Relaxed structures: InBN2

Biaxial strain was applied to InBN2 in the (001) plane. Positive strain is tensile. Indices refer to the conventional cell of the ordered crystal (P-4m2). The atoms and the rest of the lattice relaxed, so that the only stress is the imposed one.

InBN2 (P-4m2), relaxed in PBE (CP2K):
{"group": "P-4m2", "cell": {"a": 2.954, "c": 4.716}, "sites": [["B", "1c", 0.5, 0.5, 0.5], ["In", "1a", 0, 0, 0], ["N", "2g", 0, 0.5, 0.6709]]}

InBN2 (P-4m2), -1% biaxial strain in the (001) plane, relaxed in PBE (CP2K):
{"group": "P-4m2", "cell": {"a": 2.925, "c": 4.748}, "sites": [["B", "1c", 0.5, 0.5, 0.5], ["In", "1a", 0, 0, 0], ["N", "2g", 0, 0.5, 0.6707]]}

InBN2 (P-4m2), -0.5% biaxial strain in the (001) plane, relaxed in PBEsol (Quantum ESPRESSO):
{"group": "P-4m2", "cell": {"a": 2.902, "c": 4.661}, "sites": [["B", "1c", 0.5, 0.5, 0.5], ["In", "1a", 0, 0, 0], ["N", "2g", 0, 0.5, 0.6723]]}

InBN2 (P-4m2), -0.5% biaxial strain in the (001) plane, relaxed in PBE (CP2K):
{"group": "P-4m2", "cell": {"a": 2.94, "c": 4.732}, "sites": [["B", "1c", 0.5, 0.5, 0.5], ["In", "1a", 0, 0, 0], ["N", "2g", 0, 0.5, 0.6708]]}

InBN2 (P-4m2), +0.5% biaxial strain in the (001) plane, relaxed in PBEsol (Quantum ESPRESSO):
{"group": "P-4m2", "cell": {"a": 2.931, "c": 4.628}, "sites": [["B", "1c", 0.5, 0.5, 0.5], ["In", "1a", 0, 0, 0], ["N", "2g", 0, 0.5, 0.6725]]}

InBN2 (P-4m2), +0.5% biaxial strain in the (001) plane, relaxed in PBE (CP2K):
{"group": "P-4m2", "cell": {"a": 2.969, "c": 4.7}, "sites": [["B", "1c", 0.5, 0.5, 0.5], ["In", "1a", 0, 0, 0], ["N", "2g", 0, 0.5, 0.671]]}

InBN2 (P-4m2), +1% biaxial strain in the (001) plane, relaxed in PBEsol (Quantum ESPRESSO):
{"group": "P-4m2", "cell": {"a": 2.945, "c": 4.611}, "sites": [["B", "1c", 0.5, 0.5, 0.5], ["In", "1a", 0, 0, 0], ["N", "2g", 0, 0.5, 0.6725]]}

InBN2 (P-4m2), +1% biaxial strain in the (001) plane, relaxed in PBE (CP2K):
{"group": "P-4m2", "cell": {"a": 2.984, "c": 4.683}, "sites": [["B", "1c", 0.5, 0.5, 0.5], ["In", "1a", 0, 0, 0], ["N", "2g", 0, 0.5, 0.6712]]}

InBN2 (P-4m2), +1% biaxial strain in the (001) plane, other dimensions held, relaxed in PBEsol (Quantum ESPRESSO):
{"group": "P-4m2", "cell": {"a": 2.945, "c": 4.644}, "sites": [["B", "1c", 0.5, 0.5, 0.5], ["In", "1a", 0, 0, 0], ["N", "2g", 0, 0.5, 0.6727]]}

InBN2 (P-4m2), +1% biaxial strain in the (001) plane, other dimensions held, relaxed in PBE (CP2K):
{"group": "P-4m2", "cell": {"a": 2.984, "c": 4.716}, "sites": [["B", "1c", 0.5, 0.5, 0.5], ["In", "1a", 0, 0, 0], ["N", "2g", 0, 0.5, 0.6713]]}
